Relaxed structures: TlIn3N4

In TlIn3N4, one In atom in 12 (site 2 of 3) was replaced by Al, Cd or Hg. All runs used one cell of 32 atoms, in which the atoms and the lattice relaxed.

Al substituting for In (site 2 of 3) in TlIn3N4 (P3m1), 1 in 12, relaxed in PBEsol (VASP):
{"group": "P3m1", "cell": {"a": 7.08, "c": 11.492}, "sites": [["Al", "1a", 0, 0, 0.752], ["In", "1b", "1/3", "2/3", 0.5028], ["In", "1b", "1/3", "2/3", 0.997], ["In", "3d", 0.0011, 0.5006, 0.7496], ["In", "3d", 0.329, 0.1645, 0.9906], ["In", "3d", 0.3292, 0.1646, 0.5095], ["N", "1a", 0, 0, 0.4458], ["N", "1a", 0, 0, 0.9191], ["N", "1b", "1/3", "2/3", 0.1844], ["N", "1b", "1/3", "2/3", 0.6899], ["N", "3d", 0.0008, 0.5004, 0.9367], ["N", "3d", 0.3055, 0.1527, 0.6992], ["N", "3d", 0.3318, 0.1659, 0.1784], ["N", "3d", 0.5017, 0.0034, 0.4494], ["Tl", "1a", 0, 0, 0.2522], ["Tl", "3d", 0.5016, 0.0031, 0.2523]]}

Cd substituting for In (site 2 of 3) in TlIn3N4 (P3m1), 1 in 12, spin-polarized, relaxed in PBEsol (VASP):
{"group": "P3m1", "cell": {"a": 7.137, "c": 11.602}, "sites": [["Cd", "1a", 0, 0, 0.7517], ["In", "1b", "1/3", "2/3", 0.5051], ["In", "1b", "1/3", "2/3", 0.9945], ["In", "3d", 0.3327, 0.1663, 0.9954], ["In", "3d", 0.3333, 0.1666, 0.5052], ["In", "3d", 0.5007, 0.0014, 0.7497], ["N", "1a", 0, 0, 0.4455], ["N", "1a", 0, 0, 0.9447], ["N", "1b", "1/3", "2/3", 0.181], ["N", "1b", "1/3", "2/3", 0.6922], ["N", "3d", 0.0007, 0.5004, 0.4461], ["N", "3d", 0.3346, 0.1673, 0.1823], ["N", "3d", 0.3418, 0.1709, 0.6896], ["N", "3d", 0.5001, 0.0003, 0.9371], ["Tl", "1a", 0, 0, 0.2512], ["Tl", "3d", 0.0005, 0.5003, 0.2526]]}

Hg substituting for In (site 2 of 3) in TlIn3N4 (P3m1), 1 in 12, spin-polarized, relaxed in PBEsol (VASP):
{"group": "P3m1", "cell": {"a": 7.14, "c": 11.632}, "sites": [["Hg", "1a", 0, 0, 0.7529], ["In", "1b", "1/3", "2/3", 0.505], ["In", "1b", "1/3", "2/3", 0.995], ["In", "3d", 0, 0.5, 0.7505], ["In", "3d", 0.3332, 0.1666, 0.5037], ["In", "3d", 0.3342, 0.1671, 0.9964], ["N", "1a", 0, 0, 0.4448], ["N", "1a", 0, 0, 0.9486], ["N", "1b", "1/3", "2/3", 0.1808], ["N", "1b", "1/3", "2/3", 0.6919], ["N", "3d", 0.0012, 0.5006, 0.4459], ["N", "3d", 0.3353, 0.1676, 0.1827], ["N", "3d", 0.3463, 0.1732, 0.6879], ["N", "3d", 0.5001, 0.0003, 0.937], ["Tl", "1a", 0, 0, 0.2504], ["Tl", "3d", 0.001, 0.5005, 0.2527]]}
